Monoclinic WVO4 from first principles

This crystal was built from WTiO4 (P2/c; itself made from TiO2 by substitution) by replacing Ti by V.

VASP relaxed the cell in PBE, with PBE PAW potentials (O, V_sv, W_sv), a 520 eV cutoff, Gaussian smearing of 0.1 eV. A copy was also relaxed with the machine-learned potential MACE-MPA-0.

Computing times, on virtual CPUs of a shared server
Method | k-points | One run
PBE (VASP) | 7×6×7 | 3.3 min on 8 CPUs
MACE-MPA-0 | n/a | under 1 s on 1 CPU
One run is the wall time to compute the 12-atom cell from scratch, at fixed geometry with those k-points, plus any analysis of its bands, orbitals and charges, which differs between methods.

PBE often misses the gap of magnetic compounds like this one. The density of states is a broadened average over interpolated bands, and can be 20% or more from the value at the Fermi level itself. The spins were started parallel, and another order may lie lower.

The crystal is monoclinic (P2/c). Its primitive cell in fractional coordinates:
a, b, c = 4.614, 5.67, 5.051 Å; α, β, γ = 90°, 90.44°, 90°
O 0.7358 0.6239 0.091
O 0.225 0.8829 0.9223
O 0.775 0.8829 0.5777
O 0.2642 0.6239 0.409
O 0.7358 0.3761 0.591
O 0.225 0.1171 0.4223
O 0.775 0.1171 0.0777
O 0.2642 0.3761 0.909
V 0.5 0.645 0.75
V 0.5 0.355 0.25
W 0 0.8376 0.25
W 0 0.1624 0.75

Property | PBE | MACE-MPA-0
Formation energy (eV/atom) | −2.113 | n/a
Spin moment per atom (μB) | 0.50 | n/a
Volume per atom (Å³) | 11.01 | 11.43
Density of states within 0.4 eV of E_F (states/eV per atom) | 0.51 | n/a

It has no band gap in PBE, and the states at the Fermi level are mainly V d and W d.

At 0 K, MACE-MPA-0 finds it unstable, with imaginary vibration at the zone centre (down to 94i cm⁻¹).